Relaxed structures: Pb2TiTaO6

One point defect at a time was put into Pb2TiTaO6: Pb vacancy; Ti interstitial. The perfect cell has 30 atoms. Its lattice was held, and the atoms relaxed.

Pb2TiTaO6 (P4/mmm), relaxed in PBE (VASP):
{"group": "P4/mmm", "cell": {"a": 4.032, "c": 8.086}, "sites": [["O", "2e", 0, 0.5, 0.5], ["O", "2f", 0, 0.5, 0], ["O", "2h", 0.5, 0.5, 0.2508], ["Pb", "2g", 0, 0, 0.2267], ["Ta", "1d", 0.5, 0.5, 0.5], ["Ti", "1c", 0.5, 0.5, 0]]}

A neutral Pb vacancy in Pb2TiTaO6 (P4/mmm), 30-atom cell, relaxed in r2SCAN (VASP):
{"group": "Cmm2", "cell": {"a": 5.662, "b": 16.985, "c": 8.027}, "sites": [["O", "2b", 0, 0.5, 0.2459], ["O", "2b", 0, 0.5, 0.7416], ["O", "4c", 0.25, 0.25, 0.4874], ["O", "4c", 0.25, 0.25, 0.9928], ["O", "4e", 0, 0.1673, 0.7433], ["O", "4e", 0, 0.1714, 0.245], ["O", "8f", 0.2443, 0.4145, 0.4931], ["O", "8f", 0.246, 0.415, 0.9885], ["Pb", "2a", 0, 0, 0.803], ["Pb", "4e", 0, 0.334, 0.2509], ["Pb", "4e", 0, 0.3343, 0.7878], ["Ta", "2b", 0, 0.5, 0.5], ["Ta", "4e", 0, 0.1638, 0.5025], ["Ti", "2b", 0, 0.5, 0.0159], ["Ti", "4e", 0, 0.1652, 0.0103]]}

A neutral Pb vacancy in Pb2TiTaO6 (P4/mmm), 30-atom cell, relaxed in PBE (VASP):
{"group": "Cmm2", "cell": {"a": 5.703, "b": 17.108, "c": 8.086}, "sites": [["O", "2b", 0, 0.5, 0.245], ["O", "2b", 0, 0.5, 0.7399], ["O", "4c", 0.25, 0.25, 0.4854], ["O", "4c", 0.25, 0.25, 0.9925], ["O", "4e", 0, 0.1672, 0.7415], ["O", "4e", 0, 0.1708, 0.2438], ["O", "8f", 0.2449, 0.4147, 0.4915], ["O", "8f", 0.2464, 0.4151, 0.9889], ["Pb", "2a", 0, 0, 0.8047], ["Pb", "4e", 0, 0.3338, 0.253], ["Pb", "4e", 0, 0.3341, 0.79], ["Ta", "2b", 0, 0.5, 0.5007], ["Ta", "4e", 0, 0.1636, 0.5028], ["Ti", "2b", 0, 0.5, 0.018], ["Ti", "4e", 0, 0.165, 0.0123]]}

A neutral Ti interstitial in Pb2TiTaO6 (P4/mmm), 30-atom cell, relaxed in r2SCAN (VASP):
31
Lattice="4.0035 0 4.0035 0 8.027 0 -8.0069 0 4.0035" pbc="T T T"
Pb 0.026 1.907 0.592
O -2.002 2.012 1.914
Ta -2.002 4.091 1.914
O -2.002 6.018 1.914
Ti -2.002 7.943 1.914
O -0.004 7.881 1.921
O 2.013 1.995 2.029
O -0.003 4.106 1.954
Pb -4.029 1.907 3.236
Pb -4.108 6.257 3.834
Pb 0 1.826 3.916
O -6.005 3.982 3.916
O -2.019 4.037 3.904
O 2.019 4.037 3.927
Pb 0 6.201 3.916
O -6.005 7.973 3.916
O -1.975 7.975 3.893
O 1.975 7.975 3.939
Pb -7.903 6.257 3.997
O -2.013 1.995 5.802
Ti -4.003 1.927 5.917
O -4.003 4.002 5.917
Ta -5.988 4.062 5.942
Ta -2.019 4.062 5.893
O 0.003 4.106 5.877
O -6.003 6.006 5.892
O -2.004 6.006 5.943
O -4.003 7.935 5.917
O 0.004 7.881 5.91
Ti -2.058 7.992 5.87
Ti -5.949 7.992 5.965

A neutral Ti interstitial in Pb2TiTaO6 (P4/mmm), 30-atom cell, relaxed in PBE (VASP):
31
Lattice="4.0323 0 4.0323 0 8.0856 0 -8.0646 0 4.0323" pbc="T T T"
Pb 0.033 1.915 0.595
O -2.016 2.029 1.928
Ta -2.016 4.116 1.928
O -2.016 6.059 1.928
O -0.004 7.941 1.949
Ti -2.016 7.992 1.928
O 2.037 2.01 2.05
O -0.003 4.136 1.963
Pb -4.065 1.915 3.261
Pb 0 1.824 3.944
O -6.048 4.014 3.944
O -2.03 4.073 3.932
Pb 0 6.238 3.944
Pb -4.139 6.305 3.857
O -6.048 8.037 3.944
O -2.002 8.03 3.918
O 2.03 4.073 3.956
Pb -7.958 6.305 4.03
O 2.002 8.03 3.97
O -2.037 2.01 5.838
Ta -2.033 4.092 5.936
O 0.003 4.136 5.925
O -6.041 6.05 5.938
O 0.004 7.941 5.939
Ti -2.079 8.052 5.908
Ti -4.032 1.949 5.96
O -4.032 4.033 5.96
Ta -6.031 4.092 5.984
O -2.023 6.05 5.982
O -4.032 8.005 5.96
Ti -5.986 8.052 6.012
